Relaxed structures: AlTiTaO6

Films of AlTiTaO6 with (100) faces were cut to different thicknesses. Each has the bulk's composition, and bare surfaces. The in-plane lattice was held at the bulk's, and all atoms relaxed.

AlTiTaO6 (P42nm), relaxed in HSE06 (VASP):
{"group": "P4_2nm", "cell": {"a": 4.569, "c": 8.854}, "sites": [["Al", "2a", 0, 0, 0.9999], ["O", "4c", 0.1915, 0.1915, 0.1628], ["O", "4c", 0.1957, 0.1957, 0.8374], ["O", "4c", 0.2, 0.2, 0.4984], ["Ta", "2a", 0, 0, 0.666], ["Ti", "2a", 0, 0, 0.3311]]}

The (100) surface of AlTiTaO6 (P42nm), 4.6 Å film, relaxed in HSE06 (VASP):
18
Lattice="4.5685 0 0 0 8.8545 0 0 0 17.1283" pbc="T T F"
O 1.471 0.005 6.401
O 1.597 5.835 6.536
O 1.539 2.997 6.568
Ti 2.02 1.52 7.363
Ta 2.069 7.395 7.433
Al 2.077 4.425 7.566
O 3.31 8.835 8.098
O 3.224 3.023 8.24
O 3.252 5.862 8.283
O 0.968 1.434 8.845
O 0.939 7.451 8.888
O 1.026 4.408 9.031
Al 4.361 8.852 9.562
Ta 4.353 2.967 9.696
Ti 4.304 5.947 9.765
O 3.881 1.408 10.592
O 3.823 7.424 10.56
O 3.755 4.432 10.728

The (100) surface of AlTiTaO6 (P42nm), 4.6 Å film, relaxed in PBEsol (VASP):
18
Lattice="4.5782 0 0 0 8.8576 0 0 0 17.1283" pbc="T T F"
O 1.455 0.004 6.402
O 1.593 5.84 6.53
O 1.527 3.001 6.568
Ti 2.025 1.514 7.364
Ta 2.075 7.4 7.439
Al 2.088 4.428 7.564
O 3.329 8.841 8.086
O 3.24 3.024 8.219
O 3.27 5.859 8.268
O 0.981 1.43 8.861
O 0.951 7.453 8.909
O 1.04 4.412 9.042
Al 4.377 -0.001 9.564
Ta 4.364 2.971 9.689
Ti 4.314 5.942 9.765
O 3.883 1.411 10.598
O 3.816 7.43 10.56
O 3.744 4.433 10.726

The (100) surface of AlTiTaO6 (P42nm), 4.6 Å film, relaxed in r2SCAN (VASP):
18
Lattice="4.5775 0 0 0 8.8803 0 0 0 17.1283" pbc="T T F"
O 1.461 0.002 6.398
O 1.585 5.849 6.543
O 1.527 3.016 6.576
Ti 2.028 1.522 7.362
Ta 2.075 7.416 7.432
Al 2.087 4.439 7.57
O 3.329 8.862 8.088
O 3.239 3.04 8.228
O 3.267 5.867 8.268
O 0.978 1.427 8.86
O 0.95 7.48 8.9
O 1.041 4.422 9.04
Al 4.376 -0.001 9.558
Ta 4.363 2.976 9.697
Ti 4.317 5.962 9.766
O 3.874 1.409 10.585
O 3.816 7.456 10.552
O 3.75 4.442 10.73

The (100) surface of AlTiTaO6 (P42nm), 6.9 Å film, relaxed in HSE06 (VASP):
27
Lattice="4.5685 0 0 0 8.8545 0 0 0 19.4175" pbc="T T F"
O 1.708 0.038 6.4
O 1.739 5.865 6.495
O 1.619 2.977 6.553
Ti 2.157 1.555 7.39
Al 2.243 4.434 7.501
Ta 2.194 7.395 7.465
O 3.313 3.032 8.213
O 3.34 5.878 8.262
O 3.375 8.807 8.27
O 0.951 1.434 8.841
O 0.929 7.402 8.842
O 0.989 4.436 8.868
Ta 0 2.925 9.709
Ti 0 5.856 9.709
Al 0 8.831 9.709
O 3.58 4.436 10.549
O 3.617 1.434 10.576
O 3.639 7.402 10.575
O 1.193 8.807 11.147
O 1.255 3.032 11.204
O 1.229 5.878 11.155
Al 2.326 4.434 11.917
Ti 2.412 1.555 12.028
Ta 2.374 7.395 11.953
O 2.95 2.977 12.865
O 2.83 5.865 12.922
O 2.861 0.038 13.017

The (100) surface of AlTiTaO6 (P42nm), 6.9 Å film, relaxed in PBEsol (VASP):
27
Lattice="4.5782 0 0 0 8.8576 0 0 0 19.4175" pbc="T T F"
O 1.706 0.041 6.387
O 1.73 5.866 6.486
O 1.605 2.982 6.554
Ti 2.163 1.55 7.39
Al 2.255 4.436 7.494
Ta 2.196 7.4 7.462
O 3.338 3.036 8.193
O 3.361 5.886 8.242
O 3.388 8.814 8.263
O 0.965 1.428 8.849
O 0.936 7.404 8.85
O 1.008 4.436 8.881
Ta 0 2.922 9.709
Ti 0 5.851 9.709
Al 0 8.831 9.709
O 3.57 4.436 10.536
O 3.614 1.428 10.569
O 3.643 7.404 10.568
O 1.24 3.036 11.225
O 1.217 5.886 11.175
O 1.19 8.814 11.155
Al 2.323 4.436 11.924
Ti 2.415 1.55 12.028
Ta 2.382 7.4 11.955
O 2.973 2.982 12.864
O 2.848 5.866 12.931
O 2.872 0.041 13.03

The (100) surface of AlTiTaO6 (P42nm), 6.9 Å film, relaxed in r2SCAN (VASP):
27
Lattice="4.5775 0 0 0 8.8803 0 0 0 19.4175" pbc="T T F"
O 1.696 0.034 6.39
O 1.718 5.878 6.498
O 1.606 2.996 6.552
Ti 2.161 1.557 7.386
Al 2.246 4.446 7.497
Ta 2.195 7.416 7.459
O 3.327 3.047 8.2
O 3.352 5.887 8.244
O 3.389 8.835 8.261
O 0.961 1.431 8.853
O 1.004 4.446 8.872
O 0.937 7.431 8.854
Ta 0 2.935 9.709
Ti 0 5.876 9.709
Al 0 8.859 9.709
O 3.573 4.446 10.545
O 3.617 1.431 10.564
O 3.64 7.431 10.564
O 1.25 3.047 11.217
O 1.226 5.887 11.173
O 1.189 8.835 11.156
Al 2.331 4.446 11.92
Ti 2.417 1.557 12.031
Ta 2.383 7.416 11.958
O 2.971 2.996 12.865
O 2.859 5.878 12.92
O 2.881 0.034 13.027

The (100) surface of AlTiTaO6 (P42nm), 9.2 Å film, relaxed in HSE06 (VASP):
36
Lattice="4.5685 0 0 0 8.8545 0 0 0 21.7066" pbc="T T F"
O 1.58 0.026 6.395
O 1.568 2.983 6.534
O 1.722 5.858 6.481
Ti 2.076 1.551 7.371
Ta 2.115 7.404 7.446
Al 2.155 4.428 7.511
O 3.245 3.038 8.222
O 3.314 8.807 8.202
O 3.267 5.864 8.305
O 0.893 1.441 8.802
O 0.876 7.409 8.837
O 0.919 4.452 8.863
Al 4.469 8.847 9.649
Ta 4.477 2.95 9.698
Ti 4.425 5.896 9.733
O 3.626 1.43 10.536
O 3.593 4.427 10.638
O 3.649 7.409 10.567
O 1.308 -0.001 11.069
O 1.365 2.982 11.139
O 1.342 5.858 11.17
Ti 2.141 1.469 11.974
Ta 2.192 7.377 12.009
Al 2.184 4.419 12.058
O 3.203 0.025 12.843
O 3.16 2.982 12.87
O 3.178 5.868 12.905
O 0.982 1.437 13.402
O 1.03 4.38 13.505
O 0.961 7.465 13.485
Al 4.439 0.001 14.195
Ta 4.399 2.976 14.261
Ti 4.361 5.978 14.336
O 4.007 1.431 15.226
O 3.852 7.411 15.172
O 3.864 4.454 15.312

The (100) surface of AlTiTaO6 (P42nm), 9.2 Å film, relaxed in PBEsol (VASP):
36
Lattice="4.5782 0 0 0 8.8576 0 0 0 21.7066" pbc="T T F"
O 1.583 0.028 6.381
O 1.556 2.988 6.532
O 1.715 5.861 6.466
Ti 2.084 1.544 7.367
Ta 2.119 7.406 7.445
Al 2.166 4.432 7.502
O 3.264 3.042 8.202
O 3.325 8.814 8.199
O 3.279 5.866 8.289
O 0.903 1.434 8.805
O 0.878 7.411 8.84
O 0.931 4.459 8.868
Ta 4.491 2.951 9.689
Ti 4.434 5.896 9.74
Al 4.481 8.849 9.65
O 3.625 1.432 10.533
O 3.588 4.423 10.636
O 3.65 7.414 10.565
O 1.361 2.985 11.141
O 1.299 8.852 11.071
O 1.336 5.861 11.173
Ti 2.145 1.467 11.967
Ta 2.202 7.38 12.018
Al 2.192 4.42 12.056
O 3.22 0.03 12.838
O 3.167 2.982 12.867
O 3.192 5.863 12.901
O 0.99 1.437 13.417
O 1.036 4.385 13.507
O 0.975 7.47 13.505
Al 4.455 0.004 14.204
Ta 4.409 2.977 14.262
Ti 4.373 5.973 14.34
O 4.004 1.433 15.241
O 3.845 7.417 15.175
O 3.872 4.457 15.326

The (100) surface of AlTiTaO6 (P42nm), 9.2 Å film, relaxed in r2SCAN (VASP):
36
Lattice="4.5775 0 0 0 8.8803 0 0 0 21.7066" pbc="T T F"
O 1.578 0.025 6.384
O 1.561 3.003 6.533
O 1.706 5.873 6.478
Ti 2.086 1.553 7.365
Ta 2.12 7.423 7.44
Al 2.161 4.443 7.508
O 3.256 3.054 8.213
O 3.328 8.835 8.199
O 3.275 5.871 8.289
O 0.9 1.438 8.808
O 0.882 7.436 8.84
O 0.931 4.464 8.864
Al 4.484 8.873 9.648
Ta 4.487 2.959 9.696
Ti 4.439 5.913 9.736
O 3.629 1.43 10.531
O 3.589 4.435 10.641
O 3.652 7.438 10.559
O 1.363 2.997 11.147
O 1.3 8.875 11.066
O 1.341 5.87 11.176
Ti 2.15 1.473 11.971
Ta 2.199 7.399 12.011
Al 2.196 4.432 12.058
O 3.22 0.024 12.842
O 3.17 2.995 12.867
O 3.189 5.878 12.899
O 0.986 1.431 13.417
O 1.039 4.395 13.508
O 0.968 7.494 13.494
Al 4.45 0.003 14.199
Ta 4.409 2.983 14.267
Ti 4.374 5.993 14.341
O 3.994 1.433 15.229
O 3.85 7.443 15.174
O 3.866 4.465 15.323
